Relaxed structures: FePt

In FePt, every Pt atom was replaced by Ni, Cu or Ir. Each began in the structure of FePt, and the atoms and the lattice relaxed within its symmetry.

FeNi (P4/mmm), spin-polarized, relaxed in r2SCAN-L (VASP):
{"group": "P4/mmm", "cell": {"a": 2.504, "c": 3.566}, "sites": [["Fe", "1a", 0, 0, 0], ["Ni", "1d", 0.5, 0.5, 0.5]]}

FeCu (P4/mmm), spin-polarized, relaxed in LDA (GPAW):
{"group": "P4/mmm", "cell": {"a": 2.421, "c": 3.7}, "sites": [["Cu", "1d", 0.5, 0.5, 0.5], ["Fe", "1a", 0, 0, 0]]}

FeCu (P4/mmm), spin-polarized, relaxed in r2SCAN-L (VASP):
{"group": "P4/mmm", "cell": {"a": 2.524, "c": 3.723}, "sites": [["Cu", "1d", 0.5, 0.5, 0.5], ["Fe", "1a", 0, 0, 0]]}

FeNi (P4/mmm), held on the lattice of FePt, spin-polarized, relaxed in LDA (GPAW):
{"group": "P4/mmm", "cell": {"a": 2.653, "c": 3.691}, "sites": [["Fe", "1a", 0, 0, 0], ["Ni", "1d", 0.5, 0.5, 0.5]]}

FeNi (P4/mmm), held on the lattice of FePt, spin-polarized, relaxed in r2SCAN-L (VASP):
{"group": "P4/mmm", "cell": {"a": 2.731, "c": 3.763}, "sites": [["Fe", "1a", 0, 0, 0], ["Ni", "1d", 0.5, 0.5, 0.5]]}
